Relaxed structures: Al4C3

One point defect at a time was put into Al4C3: C vacancy (6-fold site); Al vacancy (1-fold site). The perfect cell has 49 atoms. Its lattice was held, and the atoms relaxed.

A neutral C vacancy (6-fold site) in Al4C3 (R-3m), 49-atom cell, spin-polarized, relaxed in PBE (GPAW):
{"group": "R-3", "cell": {"a": 8.885, "c": 25.152}, "sites": [["Al", "6c", 0, 0, 0.2065], ["Al", "6c", 0, 0, 0.3713], ["Al", "18f", 0.0475, 0.2377, 0.2961], ["Al", "18f", 0.048, 0.2385, 0.0368], ["Al", "18f", 0.0483, 0.2367, 0.8734], ["Al", "18f", 0.0504, 0.2469, 0.462], ["C", "6c", 0, 0, 0.2837], ["C", "18f", 0.0413, 0.2314, 0.1667], ["C", "18f", 0.0478, 0.2383, 0.9503], ["C", "18f", 0.0481, 0.2384, 0.3846]]}
